Relaxed structures: SnGe2

Films of SnGe2 with (001) faces were cut to different thicknesses. Hydrogen caps every broken bond. The in-plane lattice was held at the bulk's, and all atoms relaxed.

The (001) surface of SnGe2 (I41/amd), 4.5 Å film, hydrogen-capped, relaxed in r2SCAN (our DFT code):
7
Lattice="4.2263 0 0 0 4.2263 0 0 0 17.8292" pbc="T T F"
H 0 1.212 6.488
H 0 3.014 6.488
Ge 0 0 7.409
Sn 2.113 0 8.915
Ge 2.113 2.113 10.42
H 0.901 2.113 11.341
H 3.325 2.113 11.341

The (001) surface of SnGe2 (I41/amd), 4.5 Å film, hydrogen-capped, relaxed in PBEsol (our DFT code):
7
Lattice="4.219 0 0 0 4.219 0 0 0 17.8292" pbc="T T F"
H 0 1.238 6.494
H 0 2.981 6.494
Ge 0 0 7.411
Sn 2.109 0 8.915
Ge 2.109 2.109 10.418
H 0.872 2.109 11.335
H 3.347 2.109 11.335

The (001) surface of SnGe2 (I41/amd), 4.5 Å film, hydrogen-capped, relaxed in LDA (CP2K):
7
Lattice="4.1551 0 0 0 4.1551 0 0 0 17.8292" pbc="T T F"
H 0 1.23 6.549
H 0 2.925 6.549
Ge 0 0 7.437
Sn 2.078 0 8.915
Ge 2.078 2.078 10.392
H 0.848 2.078 11.28
H 3.308 2.078 11.28

The (001) surface of SnGe2 (I41/amd), 13.5 Å film, hydrogen-capped, relaxed in r2SCAN (our DFT code):
13
Lattice="4.2263 0 0 0 4.2263 0 0 0 26.8256" pbc="T T F"
H 0 1.214 6.495
H 0 3.012 6.495
Ge 0 0 7.416
Sn 2.113 0 8.932
Ge 2.113 2.113 10.491
Ge 0 2.113 11.85
Sn 0 0 13.413
Ge 2.113 0 14.976
Ge 2.113 2.113 16.335
Sn 0 2.113 17.893
Ge 0 0 19.409
H 1.214 0 20.331
H 3.012 0 20.331

The (001) surface of SnGe2 (I41/amd), 13.5 Å film, hydrogen-capped, relaxed in PBEsol (our DFT code):
13
Lattice="4.219 0 0 0 4.219 0 0 0 26.8256" pbc="T T F"
H 0 1.241 6.511
H 0 2.978 6.511
Ge 0 0 7.428
Sn 2.109 0 8.944
Ge 2.109 2.109 10.499
Ge 0 2.109 11.853
Sn 0 0 13.413
Ge 2.109 0 14.973
Ge 2.109 2.109 16.326
Sn 0 2.109 17.881
Ge 0 0 19.397
H 1.241 0 20.315
H 2.978 0 20.315

The (001) surface of SnGe2 (I41/amd), 13.5 Å film, hydrogen-capped, relaxed in LDA (CP2K):
13
Lattice="4.1551 0 0 0 4.1551 0 0 0 26.8256" pbc="T T F"
H 0 1.233 6.64
H 0 2.922 6.64
Ge 0 0 7.529
Sn 2.078 0 9.018
Ge 2.078 2.078 10.542
Ge 0 2.078 11.882
Sn 0 0 13.413
Ge 2.078 0 14.943
Ge 2.078 2.078 16.283
Sn 0 2.078 17.808
Ge 0 0 19.297
H 1.233 0 20.186
H 2.922 0 20.186

The (001) surface of SnGe2 (I41/amd), 18.0 Å film, hydrogen-capped, relaxed in r2SCAN (our DFT code):
16
Lattice="4.2263 0 0 0 4.2263 0 0 0 31.3239" pbc="T T F"
H 0 1.214 6.495
H 0 3.012 6.495
Ge 0 0 7.417
Sn 2.113 0 8.933
Ge 2.113 2.113 10.493
Ge 0 2.113 11.851
Sn 0 0 13.416
Ge 2.113 0 14.981
Ge 2.113 2.113 16.343
Sn 0 2.113 17.908
Ge 0 0 19.473
Ge 2.113 0 20.831
Sn 2.113 2.113 22.391
Ge 0 2.113 23.907
H 0 0.899 24.829
H 0 3.327 24.829

The (001) surface of SnGe2 (I41/amd), 18.0 Å film, hydrogen-capped, relaxed in PBEsol (our DFT code):
16
Lattice="4.219 0 0 0 4.219 0 0 0 31.3239" pbc="T T F"
H 0 1.242 6.507
H 0 2.977 6.507
Ge 0 0 7.425
Sn 2.109 0 8.943
Ge 2.109 2.109 10.504
Ge 0 2.109 11.853
Sn 0 0 13.42
Ge 2.109 0 14.983
Ge 2.109 2.109 16.341
Sn 0 2.109 17.904
Ge 0 0 19.47
Ge 2.109 0 20.82
Sn 2.109 2.109 22.381
Ge 0 2.109 23.898
H 0 0.868 24.817
H 0 3.351 24.817

The (001) surface of SnGe2 (I41/amd), 18.0 Å film, hydrogen-capped, relaxed in LDA (CP2K):
16
Lattice="4.1551 0 0 0 4.1551 0 0 0 31.3239" pbc="T T F"
H 0 1.233 6.681
H 0 2.922 6.681
Ge 0 0 7.57
Sn 2.078 0 9.059
Ge 2.078 2.078 10.586
Ge 0 2.078 11.924
Sn 0 0 13.457
Ge 2.078 0 14.99
Ge 2.078 2.078 16.334
Sn 0 2.078 17.867
Ge 0 0 19.399
Ge 2.078 0 20.738
Sn 2.078 2.078 22.265
Ge 0 2.078 23.754
H 0 0.844 24.643
H 0 3.311 24.643
